TaVIr6 (P-6m2)

TaVIr6 was derived from NbIr3 (P63/mmc) by making a 1 + 1 superlattice of Nb and Ta (0001) planes, then replacing Nb by V.

We optimised the atoms and lattice with plane-wave r2SCAN in VASP, keeping the symmetry. We then ran RPA@r2SCAN (VASP) on the result. For comparison we relaxed it with PBEsol (GPAW) and the machine-learned potential MACE-MPA-0.

Computing times, on virtual CPUs of a shared Intel Xeon server
Method | k-points | One run
r2SCAN (VASP) | 8×8×8 | not given
r2SCAN (GPAW) | 8×8×8 | 2.6 min on 8 CPUs
PBEsol (GPAW) | 8×8×8 | 1.9 min on 4 CPUs
OFR2 (VASP) | 8×8×8 | not given
RPA@r2SCAN (VASP) | n/a | not given
MACE-MPA-0 | n/a | under 1 s on 1 CPU
PBEsol+DMFT (w2dynamics) | 12×10×10 | not given
One run is the wall time to compute the 8-atom cell from scratch, at fixed geometry with those k-points, plus any analysis of its bands, orbitals and charges, which differs between methods. The RPA's time for a cell covers about twenty starts of its program, on the primitive cell and several k-meshes, which count as one run. DMFT's k-points and times are for primitive cells, which can have fewer atoms, and one run covers its bands and all the iterations of its loop.

The RPA's numerical error is about 5 meV per atom in a crystal with a clear gap and 15 in one without, or at times three times that, so it doesn't resolve smaller differences. The density of states is a broadened average over interpolated bands, and can be 20% or more from the value at the Fermi level itself.

data_TaVIr6
_symmetry_space_group_name_H-M 'P-6m2'
_symmetry_Int_Tables_number 187
_cell_length_a 5.498
_cell_length_b 5.498
_cell_length_c 4.402
_cell_angle_alpha 90
_cell_angle_beta 90
_cell_angle_gamma 120
loop_
_atom_site_label
_atom_site_fract_x
_atom_site_fract_y
_atom_site_fract_z
Ta1 0.6667 0.3333 0.5
V1 0.3333 0.6667 0
Ir1 0.168 0.336 0.5
Ir2 0.327 0.1635 0

At 0 K, MACE-MPA-0 finds no imaginary vibration in a supercell of 64 atoms.

Method | Formation energy (eV/atom) | Volume per atom (Å³) | Bulk modulus (GPa) | Density of states at E_F (states/eV per atom)
r2SCAN | −0.627 | 14.40 | n/a | 0.34
PBEsol | −0.569 | 14.17 | n/a | 0.36
RPA@r2SCAN | −0.631 | n/a | n/a | n/a
MACE-MPA-0 | −0.524 | 14.61 | 352 | n/a

It has no band gap in r2SCAN, and the states at the Fermi level are mainly Ir d. Dynamical mean-field theory (PBEsol+DMFT in w2dynamics; U = 4.9 eV and J = 0.64 eV on V d) describes the paramagnet at 600 K. Such results depend on U and J. The paramagnet is a Fermi liquid. It has a mass enhancement of 1.0 and no large unscreened d moment.